In2AsF (P4/nmm)

The starting structure is that of InS (Pnnm), with S replaced by equal parts of As and F in one ordered arrangement.

Structure relaxed by PBEsol in the program GPAW. Also run on that structure: r2SCAN (VASP). Relaxed separately: the machine-learned potential SevenNet-l3i5.

Computing times, on virtual CPUs of a shared server
Method | k-points | One run
PBEsol (GPAW) | 10×3×10 | 2.9 min on 6 CPUs
r2SCAN (VASP) | 10×3×10 | not given
SevenNet-l3i5 | n/a | under 1 s on 1 CPU
One run is the wall time to compute the 8-atom cell from scratch, at fixed geometry with those k-points, plus any analysis of its bands, orbitals and charges, which differs between methods.

The density of states is a broadened average over interpolated bands, and can be 20% or more from the value at the Fermi level itself.

Property | Method and value
Formation energy (eV/atom) | PBEsol gives −0.789, SevenNet-l3i5 gives −0.903
Volume per atom (Å³) | PBEsol gives 21.72, SevenNet-l3i5 gives 23.77
Density of states at E_F (states/eV per atom) | PBEsol gives 0.31, r2SCAN gives 0.24

It has no band gap in PBEsol, and the states at the Fermi level are mainly As p and In s.

At 0 K, SevenNet-l3i5 finds it unstable, with imaginary vibration at the zone centre (down to 31i cm⁻¹).

The crystal is tetragonal (P4/nmm). Its primitive cell in POSCAR format:
In2AsF
1.0
3.9029 0 0
0 11.4053 0
0 0 3.9029
F As In
2 2 4
Direct
0 0 0.375
0.5 0 0.875
0 0.3543 0.875
0.5 0.6457 0.375
0 0.8753 0.875
0 0.5984 0.875
0.5 0.1247 0.375
0.5 0.4016 0.375